Relaxed structures: InGaO3

A uniaxial stress strained InGaO3 along [11-20]. Positive strain is tensile. The atoms and the rest of the lattice relaxed, so that the only stress is the imposed one.

InGaO3 (R3c), -0.8% uniaxial strain along [11-20], relaxed in PBEsol:
{"group": "Cc", "cell": {"a": 9.145, "b": 5.219, "c": 5.52, "beta": 123.37}, "sites": [["Ga", "4a", 0.1047, 0.2495, 0.0624], ["In", "4a", 0.386, 0.2508, 0.9094], ["O", "4a", 0.0219, 0.047, 0.2598], ["O", "4a", 0.142, 0.4263, 0.7594], ["O", "4a", 0.3453, 0.1301, 0.2589]]}

InGaO3 (R3c), +0.8% uniaxial strain along [11-20], relaxed in PBEsol:
{"group": "Cc", "cell": {"a": 9.083, "b": 5.303, "c": 5.505, "beta": 123.5}, "sites": [["Ga", "4a", 0.1039, 0.2505, 0.0634], ["In", "4a", 0.3866, 0.2493, 0.9085], ["O", "4a", 0.0216, 0.0465, 0.2589], ["O", "4a", 0.1422, 0.4263, 0.7593], ["O", "4a", 0.3456, 0.1293, 0.2598]]}

InGaO3 (R3c), +1.6% uniaxial strain along [11-20], relaxed in PBEsol:
{"group": "Cc", "cell": {"a": 9.055, "b": 5.346, "c": 5.498, "beta": 123.56}, "sites": [["Ga", "4a", 0.1036, 0.2509, 0.064], ["In", "4a", 0.3869, 0.2486, 0.9081], ["O", "4a", 0.0214, 0.0465, 0.2584], ["O", "4a", 0.1423, 0.4261, 0.7592], ["O", "4a", 0.3458, 0.1289, 0.2603]]}

InGaO3 (R3c), +1.6% uniaxial strain along [11-20], other dimensions held, relaxed in PBEsol:
{"group": "Cc", "cell": {"a": 9.113, "b": 5.346, "c": 5.512, "beta": 123.44}, "sites": [["Ga", "4a", 0.1042, 0.2508, 0.0645], ["In", "4a", 0.3871, 0.249, 0.9095], ["O", "4a", 0.021, 0.0469, 0.2578], ["O", "4a", 0.1423, 0.4256, 0.7587], ["O", "4a", 0.3455, 0.1286, 0.2595]]}
